Relaxed structures: CaIrGa4

In CaIrGa4, one Ga atom in 16 (next to 2 Ca, 8 Ga and 2 Ir) was replaced by Ge or Hg. All runs used one cell of 24 atoms, in which the atoms and the lattice relaxed.

CaIrGa4 (Pmma), relaxed in HSE06:
{"group": "Pmma", "cell": {"a": 7.923, "b": 4.003, "c": 6.96}, "sites": [["Ca", "2e", 0.25, 0, 0.384], ["Ga", "2a", 0, 0, 0], ["Ga", "2f", 0.25, 0.5, 0.0587], ["Ga", "4j", 0.0639, 0.5, 0.6867], ["Ir", "2e", 0.25, 0, 0.8101]]}

Ge substituting for Ga (next to 2 Ca, 8 Ga and 2 Ir) in CaIrGa4 (Pmma), 1 in 16, relaxed in r2SCAN:
{"group": "Fmm2", "cell": {"a": 8.063, "b": 15.75, "c": 13.807}, "sites": [["Ca", "8b", 0.25, 0.25, 0.3152], ["Ca", "8d", 0.2478, 0, 0.435], ["Ga", "4a", 0, 0, 0.094], ["Ga", "8c", 0, 0.0912, 0.2838], ["Ga", "8c", 0, 0.0942, 0.7822], ["Ga", "8c", 0, 0.1566, 0.966], ["Ga", "8c", 0, 0.1586, 0.4675], ["Ga", "8c", 0, 0.2428, 0.6539], ["Ga", "16e", 0.2316, 0.127, 0.1272], ["Ge", "4a", 0, 0, 0.596], ["Ir", "8b", 0.25, 0.25, 0.0281], ["Ir", "8d", 0.2457, 0, 0.719]]}

Ge substituting for Ga (next to 2 Ca, 8 Ga and 2 Ir) in CaIrGa4 (Pmma), 1 in 16, relaxed in PBEsol:
{"group": "Fmm2", "cell": {"a": 7.999, "b": 15.703, "c": 13.747}, "sites": [["Ca", "8b", 0.25, 0.25, 0.3148], ["Ca", "8d", 0.248, 0, 0.4353], ["Ga", "4a", 0, 0, 0.094], ["Ga", "8c", 0, 0.0917, 0.2845], ["Ga", "8c", 0, 0.0946, 0.783], ["Ga", "8c", 0, 0.1562, 0.9653], ["Ga", "8c", 0, 0.1578, 0.4666], ["Ga", "8c", 0, 0.2431, 0.6541], ["Ga", "16e", 0.2331, 0.1269, 0.127], ["Ge", "4a", 0, 0, 0.5961], ["Ir", "8b", 0.25, 0.25, 0.0271], ["Ir", "8d", 0.246, 0, 0.7201]]}

Ge substituting for Ga (next to 2 Ca, 8 Ga and 2 Ir) in CaIrGa4 (Pmma), 1 in 16, relaxed in HSE06:
{"group": "Fmm2", "cell": {"a": 8.056, "b": 15.834, "c": 13.831}, "sites": [["Ca", "8b", 0.25, 0.25, 0.3164], ["Ca", "8d", 0.2478, 0, 0.4339], ["Ga", "4a", 0, 0, 0.0944], ["Ga", "8c", 0, 0.0913, 0.2824], ["Ga", "8c", 0, 0.094, 0.7818], ["Ga", "8c", 0, 0.1563, 0.9674], ["Ga", "8c", 0, 0.1589, 0.4678], ["Ga", "8c", 0, 0.2449, 0.6539], ["Ga", "16e", 0.2374, 0.1267, 0.1268], ["Ge", "4a", 0, 0, 0.5963], ["Ir", "8b", 0.25, 0.25, 0.0291], ["Ir", "8d", 0.2461, 0, 0.7183]]}

Hg substituting for Ga (next to 2 Ca, 8 Ga and 2 Ir) in CaIrGa4 (Pmma), 1 in 16, relaxed in r2SCAN:
{"group": "Fmm2", "cell": {"a": 8.15, "b": 15.425, "c": 14.142}, "sites": [["Ca", "8b", 0.25, 0.25, 0.0652], ["Ca", "8d", 0.2368, 0, 0.6833], ["Ga", "4a", 0, 0, 0.8494], ["Ga", "8c", 0, 0.0917, 0.5298], ["Ga", "8c", 0, 0.0935, 0.0367], ["Ga", "8c", 0, 0.1574, 0.7186], ["Ga", "8c", 0, 0.162, 0.2141], ["Ga", "8c", 0, 0.2471, 0.4039], ["Ga", "16e", 0.2441, 0.1237, 0.8763], ["Hg", "4a", 0, 0, 0.328], ["Ir", "8b", 0.25, 0.25, 0.2792], ["Ir", "8d", 0.2439, 0, 0.9779]]}

Hg substituting for Ga (next to 2 Ca, 8 Ga and 2 Ir) in CaIrGa4 (Pmma), 1 in 16, relaxed in PBEsol:
{"group": "Fmm2", "cell": {"a": 8.07, "b": 15.418, "c": 14.052}, "sites": [["Ca", "8b", 0.25, 0.25, 0.0648], ["Ca", "8d", 0.2371, 0, 0.6836], ["Ga", "4a", 0, 0, 0.8495], ["Ga", "8c", 0, 0.0927, 0.5307], ["Ga", "8c", 0, 0.0942, 0.0368], ["Ga", "8c", 0, 0.1571, 0.7178], ["Ga", "8c", 0, 0.1603, 0.2141], ["Ga", "8c", 0, 0.2488, 0.4041], ["Ga", "16e", 0.2473, 0.1236, 0.876], ["Hg", "4a", 0, 0, 0.3291], ["Ir", "8b", 0.25, 0.25, 0.2782], ["Ir", "8d", 0.2444, 0, 0.9786]]}

Hg substituting for Ga (next to 2 Ca, 8 Ga and 2 Ir) in CaIrGa4 (Pmma), 1 in 16, relaxed in HSE06:
{"group": "Fmm2", "cell": {"a": 8.154, "b": 15.52, "c": 14.157}, "sites": [["Ca", "8b", 0.25, 0.25, 0.0663], ["Ca", "8d", 0.2373, 0, 0.6822], ["Ga", "4a", 0, 0, 0.8498], ["Ga", "8c", 0, 0.0915, 0.5294], ["Ga", "8c", 0, 0.0928, 0.0361], ["Ga", "8c", 0, 0.1575, 0.7192], ["Ga", "8c", 0, 0.1619, 0.215], ["Ga", "8c", 0, 0.2472, 0.4032], ["Ga", "16e", 0.2446, 0.1237, 0.8761], ["Hg", "4a", 0, 0, 0.3297], ["Ir", "8b", 0.25, 0.25, 0.28], ["Ir", "8d", 0.2441, 0, 0.9767]]}
